Relaxed structures: Cd2Zn3Ga3

Biaxial strain was applied to Cd2Zn3Ga3 in the (0001) plane. Positive strain is tensile. Indices refer to the conventional cell of the ordered crystal (R32). On the cubic axes of the simpler crystal in which Ga and Zn aren't told apart, (0001) is of the type {111}. The atoms and the rest of the lattice relaxed, so that the only stress is the imposed one.

Cd2Zn3Ga3 (R32), relaxed in r2SCAN:
{"group": "R32", "cell": {"a": 7.234, "c": 9.46}, "sites": [["Cd", "6c", 0, 0, 0.2488], ["Ga", "9e", 0, 0.7563, 0.5], ["Zn", "9d", 0, 0.2378, 0]]}

Cd2Zn3Ga3 (R32), relaxed in PBEsol:
{"group": "R32", "cell": {"a": 7.197, "c": 9.384}, "sites": [["Cd", "6c", 0, 0, 0.2482], ["Ga", "9e", 0, 0.7549, 0.5], ["Zn", "9d", 0, 0.2404, 0]]}

Cd2Zn3Ga3 (R32), relaxed in r2SCAN+D3(BJ):
{"group": "R32", "cell": {"a": 7.2, "c": 9.304}, "sites": [["Cd", "6c", 0, 0, 0.2483], ["Ga", "9e", 0, 0.7554, 0.5], ["Zn", "9d", 0, 0.2401, 0]]}

Cd2Zn3Ga3 (R32), relaxed in HSE06:
{"group": "R32", "cell": {"a": 7.3, "c": 9.651}, "sites": [["Cd", "6c", 0, 0, 0.2487], ["Ga", "9e", 0, 0.7594, 0.5], ["Zn", "9d", 0, 0.2377, 0]]}

Cd2Zn3Ga3 (R32), +1% biaxial strain in the (0001) plane, relaxed in r2SCAN:
{"group": "R32", "cell": {"a": 7.3, "c": 9.292}, "sites": [["Cd", "6c", 0, 0, 0.2477], ["Ga", "9e", 0, 0.7548, 0.5], ["Zn", "9d", 0, 0.2417, 0]]}

Cd2Zn3Ga3 (R32), +1% biaxial strain in the (0001) plane, relaxed in PBEsol:
{"group": "R32", "cell": {"a": 7.271, "c": 9.212}, "sites": [["Cd", "6c", 0, 0, 0.2466], ["Ga", "9e", 0, 0.7538, 0.5], ["Zn", "9d", 0, 0.2447, 0]]}

Cd2Zn3Ga3 (R32), +1% biaxial strain in the (0001) plane, relaxed in r2SCAN+D3(BJ):
{"group": "R32", "cell": {"a": 7.265, "c": 9.146}, "sites": [["Cd", "6c", 0, 0, 0.2477], ["Ga", "9e", 0, 0.7535, 0.5], ["Zn", "9d", 0, 0.2433, 0]]}

Cd2Zn3Ga3 (R32), +1% biaxial strain in the (0001) plane, relaxed in HSE06:
{"group": "R32", "cell": {"a": 7.367, "c": 9.581}, "sites": [["Cd", "6c", 0, 0, 0.2497], ["Ga", "9e", 0, 0.7565, 0.5], ["Zn", "9d", 0, 0.239, 0]]}

Cd2Zn3Ga3 (R32), +2% biaxial strain in the (0001) plane, relaxed in r2SCAN:
{"group": "R32", "cell": {"a": 7.372, "c": 9.148}, "sites": [["Cd", "6c", 0, 0, 0.2474], ["Ga", "9e", 0, 0.7523, 0.5], ["Zn", "9d", 0, 0.2445, 0]]}

Cd2Zn3Ga3 (R32), +2% biaxial strain in the (0001) plane, relaxed in PBEsol:
{"group": "R32", "cell": {"a": 7.343, "c": 9.042}, "sites": [["Cd", "6c", 0, 0, 0.2455], ["Ga", "9e", 0, 0.7523, 0.5], ["Zn", "9d", 0, 0.2481, 0]]}

Cd2Zn3Ga3 (R32), +2% biaxial strain in the (0001) plane, relaxed in r2SCAN+D3(BJ):
{"group": "R32", "cell": {"a": 7.337, "c": 8.994}, "sites": [["Cd", "6c", 0, 0, 0.2463], ["Ga", "9e", 0, 0.7515, 0.5], ["Zn", "9d", 0, 0.2478, 0]]}

Cd2Zn3Ga3 (R32), +2% biaxial strain in the (0001) plane, relaxed in HSE06:
{"group": "R32", "cell": {"a": 7.44, "c": 9.435}, "sites": [["Cd", "6c", 0, 0, 0.2514], ["Ga", "9e", 0, 0.7507, 0.5], ["Zn", "9d", 0, 0.2417, 0]]}

Cd2Zn3Ga3 (R32), +3% biaxial strain in the (0001) plane, relaxed in r2SCAN:
{"group": "R32", "cell": {"a": 7.445, "c": 8.927}, "sites": [["Cd", "6c", 0, 0, 0.2427], ["Ga", "9e", 0, 0.752, 0.5], ["Zn", "9d", 0, 0.2536, 0]]}

Cd2Zn3Ga3 (R32), +3% biaxial strain in the (0001) plane, relaxed in PBEsol:
{"group": "R32", "cell": {"a": 7.415, "c": 8.849}, "sites": [["Cd", "6c", 0, 0, 0.2423], ["Ga", "9e", 0, 0.7517, 0.5], ["Zn", "9d", 0, 0.2545, 0]]}

Cd2Zn3Ga3 (R32), +3% biaxial strain in the (0001) plane, relaxed in r2SCAN+D3(BJ):
{"group": "R32", "cell": {"a": 7.409, "c": 8.798}, "sites": [["Cd", "6c", 0, 0, 0.2422], ["Ga", "9e", 0, 0.7507, 0.5], ["Zn", "9d", 0, 0.2562, 0]]}

Cd2Zn3Ga3 (R32), +3% biaxial strain in the (0001) plane, relaxed in HSE06:
{"group": "R32", "cell": {"a": 7.513, "c": 9.074}, "sites": [["Cd", "6c", 0, 0, 0.248], ["Ga", "9e", 0, 0.7493, 0.5], ["Zn", "9d", 0, 0.2503, 0]]}

Cd2Zn3Ga3 (R32), +3% biaxial strain in the (0001) plane, other dimensions held, relaxed in r2SCAN:
{"group": "R32", "cell": {"a": 7.445, "c": 9.478}, "sites": [["Cd", "6c", 0, 0, 0.2478], ["Ga", "9e", 0, 0.7555, 0.5], ["Zn", "9d", 0, 0.2396, 0]]}

Cd2Zn3Ga3 (R32), +3% biaxial strain in the (0001) plane, other dimensions held, relaxed in PBEsol:
{"group": "R32", "cell": {"a": 7.415, "c": 9.38}, "sites": [["Cd", "6c", 0, 0, 0.2459], ["Ga", "9e", 0, 0.7539, 0.5], ["Zn", "9d", 0, 0.2449, 0]]}

Cd2Zn3Ga3 (R32), +3% biaxial strain in the (0001) plane, other dimensions held, relaxed in r2SCAN+D3(BJ):
{"group": "R32", "cell": {"a": 7.409, "c": 9.321}, "sites": [["Cd", "6c", 0, 0, 0.2476], ["Ga", "9e", 0, 0.7539, 0.5], ["Zn", "9d", 0, 0.242, 0]]}

Cd2Zn3Ga3 (R32), +3% biaxial strain in the (0001) plane, other dimensions held, relaxed in HSE06:
{"group": "R32", "cell": {"a": 7.513, "c": 9.666}, "sites": [["Cd", "6c", 0, 0, 0.2497], ["Ga", "9e", 0, 0.7553, 0.5], ["Zn", "9d", 0, 0.24, 0]]}
